Relaxed structures: Ca2Zn4InGa3

One point defect at a time was put into Ca2Zn4InGa3: Zn vacancy (site 1 of 3); Zn vacancy (site 3 of 3). The perfect cell has 30 atoms. Its lattice was held, and the atoms relaxed.

Ca2Zn4InGa3 (P-4m2), relaxed in r2SCAN:
{"group": "P-4m2", "cell": {"a": 4.206, "c": 11.105}, "sites": [["Ca", "2g", 0, 0.5, 0.7627], ["Ga", "1d", 0, 0, 0.5], ["Ga", "2g", 0, 0.5, 0.1304], ["In", "1c", 0.5, 0.5, 0.5], ["Zn", "1a", 0, 0, 0], ["Zn", "1b", 0.5, 0.5, 0], ["Zn", "2g", 0, 0.5, 0.3506]]}

Ca2Zn4InGa3 (P-4m2), relaxed in PBEsol:
{"group": "P-4m2", "cell": {"a": 4.173, "c": 11.056}, "sites": [["Ca", "2g", 0, 0.5, 0.7626], ["Ga", "1d", 0, 0, 0.5], ["Ga", "2g", 0, 0.5, 0.1305], ["In", "1c", 0.5, 0.5, 0.5], ["Zn", "1a", 0, 0, 0], ["Zn", "1b", 0.5, 0.5, 0], ["Zn", "2g", 0, 0.5, 0.3501]]}

Ca2Zn4InGa3 (P-4m2), relaxed in r2SCAN+rVV10:
{"group": "P-4m2", "cell": {"a": 4.181, "c": 11.074}, "sites": [["Ca", "2g", 0, 0.5, 0.7623], ["Ga", "1d", 0, 0, 0.5], ["Ga", "2g", 0, 0.5, 0.1306], ["In", "1c", 0.5, 0.5, 0.5], ["Zn", "1a", 0, 0, 0], ["Zn", "1b", 0.5, 0.5, 0], ["Zn", "2g", 0, 0.5, 0.3505]]}

A neutral Zn vacancy (site 1 of 3) in Ca2Zn4InGa3 (P-4m2), 30-atom cell, relaxed in r2SCAN:
{"group": "C222", "cell": {"a": 5.948, "b": 17.843, "c": 11.105}, "sites": [["Ca", "4k", 0.25, 0.25, 0.7631], ["Ca", "8l", 0.2435, 0.4158, 0.2344], ["Ga", "2d", 0, 0, 0.5], ["Ga", "4h", 0, 0.3343, 0.5], ["Ga", "4k", 0.25, 0.25, 0.1338], ["Ga", "8l", 0.2349, 0.0794, 0.8812], ["In", "2c", 0, 0.5, 0.5], ["In", "4h", 0, 0.165, 0.5], ["Zn", "2b", 0, 0.5, 0], ["Zn", "4g", 0, 0.1699, 0], ["Zn", "4g", 0, 0.331, 0], ["Zn", "4k", 0.25, 0.25, 0.3533], ["Zn", "8l", 0.2445, 0.0814, 0.6553]]}

A neutral Zn vacancy (site 1 of 3) in Ca2Zn4InGa3 (P-4m2), 30-atom cell, relaxed in PBEsol:
{"group": "C222", "cell": {"a": 5.902, "b": 17.706, "c": 11.056}, "sites": [["Ca", "4k", 0.25, 0.25, 0.7646], ["Ca", "8l", 0.2369, 0.4145, 0.2364], ["Ga", "2d", 0, 0, 0.5], ["Ga", "4h", 0, 0.3347, 0.5], ["Ga", "4k", 0.25, 0.25, 0.1325], ["Ga", "8l", 0.2158, 0.0735, 0.8856], ["In", "2c", 0, 0.5, 0.5], ["In", "4h", 0, 0.1646, 0.5], ["Zn", "2b", 0, 0.5, 0], ["Zn", "4g", 0, 0.1707, 0], ["Zn", "4g", 0, 0.3345, 0], ["Zn", "4k", 0.25, 0.25, 0.3525], ["Zn", "8l", 0.2415, 0.0807, 0.6582]]}

A neutral Zn vacancy (site 1 of 3) in Ca2Zn4InGa3 (P-4m2), 30-atom cell, relaxed in r2SCAN+rVV10:
{"group": "C222", "cell": {"a": 5.913, "b": 17.74, "c": 11.074}, "sites": [["Ca", "4k", 0.25, 0.25, 0.7629], ["Ca", "8l", 0.2423, 0.4156, 0.2353], ["Ga", "2d", 0, 0, 0.5], ["Ga", "4h", 0, 0.3343, 0.5], ["Ga", "4k", 0.25, 0.25, 0.134], ["Ga", "8l", 0.2318, 0.0785, 0.8815], ["In", "2c", 0, 0.5, 0.5], ["In", "4h", 0, 0.165, 0.5], ["Zn", "2b", 0, 0.5, 0], ["Zn", "4g", 0, 0.1702, 0], ["Zn", "4g", 0, 0.3315, 0], ["Zn", "4k", 0.25, 0.25, 0.3532], ["Zn", "8l", 0.2439, 0.0813, 0.6556]]}

A neutral Zn vacancy (site 3 of 3) in Ca2Zn4InGa3 (P-4m2), 30-atom cell, relaxed in r2SCAN:
29
Lattice="4.2056 4.2056 0 -8.4111 4.2056 0 0 0 11.1047" pbc="T T T"
Zn -4.206 4.206 0.005
Zn -2.103 6.308 0.007
Ga -6.322 4.219 1.453
Ga -2.089 4.192 1.453
Ga 2.103 4.206 1.454
Ca 0 2.103 2.614
Ca -4.217 2.119 2.67
Ca -4.194 6.292 2.67
Zn -2.094 4.139 3.914
Zn 2.103 4.206 3.927
Zn -6.317 4.272 3.914
Ga -4.206 4.206 5.517
Ga 0.034 4.288 5.491
In -2.103 6.308 5.534
Ga -4.239 8.329 5.491
In -1.826 2.114 5.74
In 1.826 2.091 5.74
Zn -4.13 2.108 7.157
Zn -4.281 6.303 7.157
Ca -6.319 4.186 8.44
Ca -2.092 4.225 8.44
Ca 2.103 4.206 8.46
Ga -4.214 2.116 9.62
Ga 0 2.103 9.613
Ga -4.197 6.295 9.62
Zn -2.12 2.101 11.088
Zn 0.002 4.224 11.085
Zn -6.292 6.31 11.088
Zn -4.208 8.393 11.085

A neutral Zn vacancy (site 3 of 3) in Ca2Zn4InGa3 (P-4m2), 30-atom cell, relaxed in PBEsol:
29
Lattice="4.1733 4.1733 0 -8.3466 4.1733 0 0 0 11.0556" pbc="T T T"
Zn -4.173 4.173 0.011
Zn -2.087 6.26 0.014
Ga -6.277 4.195 1.45
Ga -2.069 4.152 1.45
Ga 2.087 4.173 1.443
Ca -4.19 2.099 2.647
Ca 0 2.087 2.62
Ca -4.157 6.247 2.647
Zn -2.085 4.093 3.902
Zn 2.087 4.173 3.909
Zn -6.262 4.254 3.902
Ga -4.173 4.173 5.507
Ga 0.042 4.275 5.474
In -2.087 6.26 5.513
Ga -4.215 8.245 5.474
In -1.786 2.103 5.755
In 1.786 2.07 5.755
Zn -4.099 2.099 7.147
Zn -4.247 6.247 7.147
Ca -6.256 4.134 8.412
Ca -2.091 4.212 8.412
Ca 2.087 4.173 8.418
Ga 0 2.087 9.411
Ga -4.166 2.084 9.605
Ga -4.181 6.262 9.605
Zn -0.003 0.044 11.017
Zn -2.042 2.084 11.017
Zn 2.042 2.089 11.017
Zn 0.003 4.129 11.017

A neutral Zn vacancy (site 3 of 3) in Ca2Zn4InGa3 (P-4m2), 30-atom cell, relaxed in r2SCAN+rVV10:
29
Lattice="4.1814 4.1814 0 -8.3627 4.1814 0 0 0 11.0745" pbc="T T T"
Zn -4.181 4.181 0.006
Zn -2.091 6.272 0.01
Ga -6.286 4.198 1.452
Ga -2.076 4.165 1.452
Ga 2.091 4.181 1.451
Ca 0 2.091 2.616
Ca -4.195 2.106 2.663
Ca -4.168 6.257 2.663
Zn -2.084 4.11 3.904
Zn 2.091 4.181 3.917
Zn -6.278 4.252 3.904
Ga -4.181 4.181 5.505
Ga 0.034 4.265 5.477
In -2.091 6.272 5.518
Ga -4.215 8.279 5.477
In -1.813 2.102 5.733
In 1.813 2.08 5.733
Zn -4.109 2.097 7.143
Zn -4.254 6.266 7.143
Ca -6.281 4.16 8.413
Ca -2.081 4.203 8.413
Ca 2.091 4.181 8.432
Ga -4.189 2.101 9.597
Ga 0 2.091 9.555
Ga -4.174 6.262 9.597
Zn -2.098 2.088 11.052
Zn 0.003 4.189 11.053
Zn -6.265 6.274 11.052
Zn -4.184 8.355 11.053
